Relaxed structures: Cs2PbZnBr6

Hydrostatic pressure was applied to Cs2PbZnBr6. The atoms and the lattice relaxed at each pressure.

Cs2PbZnBr6 (Pmm2), at 1 GPa, relaxed in LDA:
{"group": "Pmm2", "cell": {"a": 5.601, "b": 9.973, "c": 5.816}, "sites": [["Br", "1a", 0, 0, 0.0216], ["Br", "1b", 0, 0.5, 0.9687], ["Br", "1c", 0.5, 0, 0.4628], ["Br", "1d", 0.5, 0.5, 0.4351], ["Br", "2g", 0, 0.2181, 0.5797], ["Cs", "2h", 0.5, 0.2319, 0.9739], ["Pb", "1b", 0, 0.5, 0.4617], ["Zn", "1a", 0, 0, 0.4194]]}

Cs2PbZnBr6 (Pmm2), at 2 GPa, relaxed in LDA:
{"group": "Pmm2", "cell": {"a": 5.544, "b": 9.879, "c": 5.741}, "sites": [["Br", "1a", 0, 0, 0.0142], ["Br", "1b", 0, 0.5, 0.9573], ["Br", "1c", 0.5, 0, 0.4644], ["Br", "1d", 0.5, 0.5, 0.4739], ["Br", "2g", 0, 0.2195, 0.5756], ["Cs", "2h", 0.5, 0.2345, 0.976], ["Pb", "1b", 0, 0.5, 0.4472], ["Zn", "1a", 0, 0, 0.4163]]}

Cs2PbZnBr6 (Pmm2), at 3 GPa, relaxed in LDA:
{"group": "Pmm2", "cell": {"a": 5.44, "b": 9.841, "c": 5.688}, "sites": [["Br", "1a", 0, 0, 0.006], ["Br", "1b", 0, 0.5, 0.9434], ["Br", "1c", 0.5, 0, 0.4693], ["Br", "1d", 0.5, 0.5, 0.5162], ["Br", "2g", 0, 0.2213, 0.5673], ["Cs", "2h", 0.5, 0.2357, 0.9822], ["Pb", "1b", 0, 0.5, 0.4301], ["Zn", "1a", 0, 0, 0.4125]]}
